Tetragonal W2CoPt2Ni from first principles

This crystal was built from Fe2CoPt2Ni (P4mm; itself made from FePt by substitution) by replacing Fe by W.

We optimised the atoms and lattice with plane-wave r2SCAN in our DFT code, keeping the symmetry. For comparison we relaxed it with PBEsol (our DFT code) and the machine-learned potential MACE-MPA-0.

Computing times, on virtual CPUs of a shared Intel Xeon server
Method | k-points | One run
r2SCAN (our DFT code) | 15×15×4 | 4 min on 4 CPUs
PBEsol (our DFT code) | 15×15×4 | 2.8 min on 2 CPUs
MGGAC (VASP) | 15×15×4 | not given
MACE-MPA-0 | n/a | under 1 s on 1 CPU
PBEsol+DMFT (w2dynamics) | 18×18×4 | not given
One run is the wall time to compute the 6-atom cell from scratch, at fixed geometry with those k-points, plus any analysis of its bands, orbitals and charges, which differs between methods. DMFT's k-points and times are for primitive cells, which can have fewer atoms, and one run covers its bands and all the iterations of its loop.

r2SCAN tends to overstate a metal's moments. The density of states is a broadened average over interpolated bands, and can be 20% or more from the value at the Fermi level itself. Bulk W2CoPt2Ni was computed with parallel spins. At its relaxed geometry under PBEsol, the lower of two antiparallel starts ends within 15 meV per magnetic atom, so the true order is left open.

The crystal is tetragonal (P4mm). Its primitive cell in POSCAR format:
W2CoPt2Ni
1.0
2.7078 0 0
0 2.7078 0
0 0 11.4023
W Co Ni Pt
2 1 1 2
Direct
0 0 0.991
0 0 0.3574
0 0 0.6516
0.5 0.5 0.5101
0.5 0.5 0.173
0.5 0.5 0.8168

Property | r2SCAN | PBEsol | MACE-MPA-0
Formation energy (eV/atom) | −0.087 | −0.086 | −0.098
Spin moment per atom (μB) | 0.38 | 0.34 | n/a
Volume per atom (Å³) | 13.93 | 13.64 | 14.16
Bulk modulus (GPa) | 260 | 281 | 278
Density of states at E_F (states/eV per atom) | 0.67 | 1.06 | n/a
Shear modulus (GPa) | 126 | 138 | 119

It has no band gap in r2SCAN. r2SCAN+rVV10 in our DFT code has no result, as its electronic state failed the program's own checks. The hybrid HSE06 in our DFT code has no result, as its electronic state failed the program's own checks. Dynamical mean-field theory (PBEsol+DMFT in w2dynamics; U = 7.3 eV and J = 0.88 eV on Co d; U = 8.5 eV and J = 0.93 eV on Ni d) describes the paramagnet at 600 K. Such results depend on U and J. The paramagnet is a bad metal, in which d electrons of Co scatter too strongly to form quasiparticles, so it has no mass enhancement. It has unscreened d moments of up to 1.6 μB.

At 0 K, PBEsol finds no imaginary vibration at the zone centre.